Relaxed structures: HfCl3

The crystal structure of HfCl3 was changed from P-31m to P63/mcm, C2/m or R-3. The composition was held, and the atoms and the lattice relaxed within each structure's symmetry.

HfCl3 (P63/mcm), relaxed in rev-vdW-DF2 (VASP):
{"group": "P6_3/mcm", "cell": {"a": 6.297, "c": 5.947}, "sites": [["Cl", "6g", 0, 0.3227, 0.25], ["Hf", "2b", 0, 0, 0]]}

HfCl3 (C2/m), unstable to distortion according to a learned potential, relaxed in rev-vdW-DF2 (VASP):
{"group": "C2/m", "cell": {"a": 5.89, "b": 10.62, "c": 6.056, "beta": 90.92}, "sites": [["Cl", "4i", 0.1655, 0.5, 0.2269], ["Cl", "8j", 0.1672, 0.1659, 0.2601], ["Hf", "4g", 0, 0.3188, 0]]}

HfCl3 (R-3), unstable to distortion according to a learned potential, relaxed in rev-vdW-DF2 (VASP):
{"group": "R-3", "cell": {"a": 5.994, "c": 17.95}, "sites": [["Cl", "18f", 0.0001, 0.3274, 0.9168], ["Hf", "6c", 0, 0, 0.3334]]}
